La3SnN2 (I4/mmm)

La3SnN2 was derived from La3SnO2 (I4/mmm) by replacing O by N.

VASP relaxed the cell in r2SCAN, with PBE PAW potentials (N, Sn_d, La), a 520 eV cutoff, Gaussian smearing of 0.1 eV. That geometry also served for the hybrid HSE06 (VASP). A copy was also relaxed with PBEsol (VASP) and the machine-learned potential MACE-MPA-0.

Computing times, on virtual CPUs of a shared Intel Xeon server
Method | k-points | One run
r2SCAN (VASP) | 8×8×8 | 1.7 min on 6 CPUs
PBEsol (VASP) | 8×8×8 | 4.2 min on 1 CPU
SCAN (VASP) | 8×8×8 | 15 min on 1 CPU
HSE06 (VASP) | 6×6×6 | 7.5 min on 12 CPUs
HSE12 (VASP) | 6×6×6 | 8.9 min on 12 CPUs
MACE-MPA-0 | n/a | under 1 s on 1 CPU
One run is the wall time to compute the 6-atom cell from scratch, at fixed geometry with those k-points, plus any analysis of its bands, orbitals and charges, which differs between methods. HSE06 (VASP) takes its exact exchange from every second k-point along each axis. HSE12 (VASP) takes its exact exchange from every second k-point along each axis.

A machine-learned potential finds that this structure, once disturbed, distorts and gains at least 34 meV per atom. HSE06 tends to make a metal's bands too wide and its moments too large, so a GGA is often nearer to measurement. The density of states is a broadened average over interpolated bands, and can be 20% or more from the value at the Fermi level itself.

Tetragonal, I4/mmm (No. 139), with a = 4.891 Å, c = 12.353 Å
N 4e (0, 0, 0.1952)
Sn 2b (0, 0, 1/2)
La 2a (0, 0, 0), 4d (0, 1/2, 1/4)

Property | Method and value
Formation energy (eV/atom) | r2SCAN gives −1.311, PBEsol gives −1.164, MACE-MPA-0 gives −1.157
Volume per atom (Å³) | r2SCAN gives 24.62, PBEsol gives 23.78, MACE-MPA-0 gives 24.41
Density of states at E_F (states/eV per atom) | r2SCAN gives 0.50, HSE06 gives 0.34, PBEsol gives 0.59

It has no band gap in r2SCAN, and the states at the Fermi level are mainly Sn p and La d. It has none in HSE06 or HSE12 either.

At 0 K, MACE-MPA-0 finds almost no stiffness against one strain.